Y2ScInN4 (P2/m)

This crystal was built from Y2ScAlN4 (P2/m; itself made from ScN by substitution) by replacing Al by In.

How was it computed?
The geometry is from PBEsol (VASP, 520 eV cutoff) under symmetry constraints. Single-point runs followed with G0W0@PBE (VASP). Values from the machine-learned potential PET-MAD-S 1.6 follow a separate relaxation.

Computing times, on virtual CPUs of a shared server
Method | k-points | One run
PBEsol (VASP) | 5×7×5 | 2.2 min on 1 CPU
r2SCAN (VASP) | 5×7×5 | 3.5 min on 2 CPUs
r2SCAN0 (VASP) | 3×4×3 | 3.5 min on 12 CPUs
G0W0@PBE (VASP) | 2×3×2 | 9.3 min on 8 CPUs
PET-MAD-S 1.6 | n/a | under 1 s on 1 CPU
One run is the wall time to compute the 8-atom cell from scratch, at fixed geometry with those k-points, plus any analysis of its bands, orbitals and charges, which differs between methods.

The G0W0@PBE gap is rough, as its k-mesh is coarse.

Where are the atoms?
data_Y2ScInN4
_symmetry_space_group_name_H-M 'P2/m'
_symmetry_Int_Tables_number 10
_cell_length_a 5.744
_cell_length_b 3.345
_cell_length_c 5.818
_cell_angle_alpha 90
_cell_angle_beta 110.46
_cell_angle_gamma 90
loop_
_atom_site_label
_atom_site_fract_x
_atom_site_fract_y
_atom_site_fract_z
N1 0.7428 0 0.2538
N2 0.2559 0.5 0.2634
In1 0.5 0.5 0
Sc1 0.5 0 0.5
Y1 0 0 0
Y2 0 0.5 0.5

What does the calculation predict?
Band gap (eV): PBEsol gives 0.71, G0W0@PBE gives 1.47
Formation energy (eV/atom): PBEsol gives −1.392, PET-MAD-S 1.6 gives −1.528
Volume per atom (Å³): PBEsol gives 13.09, PET-MAD-S 1.6 gives 13.31
Bulk modulus (GPa): PBEsol gives 180, PET-MAD-S 1.6 gives 168
Harmonic-mean electron mass (m_e): PBEsol gives 0.262

In PBEsol the gap is direct; the valence edge is mainly N p; the conduction edge is mainly Y d and Sc d. The hybrid r2SCAN0 in the program VASP disagrees on the band gap, giving 2.86 eV.

What is known of its stability?
At 0 K, PBEsol finds no imaginary vibration at the zone centre.